Relaxed structures: RuCo

Shear strain was applied to RuCo between [11-20] and [1-100]. The strain is the decrease of the right angle between them, in hundredths of a radian. Indices refer to the conventional cell of the ordered crystal (R-3m). On the cubic axes of the simpler crystal in which Co and Ru aren't told apart, [11-20] is of the type <110> and [1-100] is of the type <211>. Only the atoms relaxed in the strained cells.

RuCo (R-3m), spin-polarized, not the ground state, relaxed in RPBE (Quantum ESPRESSO):
{"group": "R-3m", "cell": {"a": 2.631, "c": 12.7}, "sites": [["Co", "3a", 0, 0, 0], ["Ru", "3b", 0, 0, 0.5]]}

RuCo (R-3m), +1.8% shear strain between [11-20] and [1-100], spin-polarized, not the ground state, relaxed in PBEsol (VASP):
{"group": "P-1", "cell": {"a": 2.561, "b": 2.581, "c": 4.383, "alpha": 73.06, "beta": 73.11, "gamma": 60.78}, "sites": [["Co", "1a", 0, 0, 0], ["Ru", "1h", 0.5, 0.5, 0.5]]}

RuCo (R-3m), +3.6% shear strain between [11-20] and [1-100], spin-polarized, not the ground state, relaxed in PBEsol (VASP):
{"group": "P-1", "cell": {"a": 2.541, "b": 2.581, "c": 4.379, "alpha": 73.22, "beta": 73.32, "gamma": 61.56}, "sites": [["Co", "1a", 0, 0, 0], ["Ru", "1h", 0.5, 0.5, 0.5]]}

RuCo (R-3m), +5.4% shear strain between [11-20] and [1-100], spin-polarized, not the ground state, relaxed in PBEsol (VASP):
{"group": "P-1", "cell": {"a": 2.521, "b": 2.582, "c": 4.375, "alpha": 73.39, "beta": 73.54, "gamma": 62.34}, "sites": [["Co", "1a", 0, 0, 0], ["Ru", "1h", 0.5, 0.5, 0.5]]}

RuCo (R-3m), +5.4% shear strain between [11-20] and [1-100], spin-polarized, not the ground state, relaxed in RPBE (Quantum ESPRESSO):
{"group": "P-1", "cell": {"a": 2.569, "b": 2.631, "c": 4.484, "alpha": 73.49, "beta": 73.63, "gamma": 62.34}, "sites": [["Co", "1a", 0, 0, 0], ["Ru", "1h", 0.5, 0.5, 0.5]]}
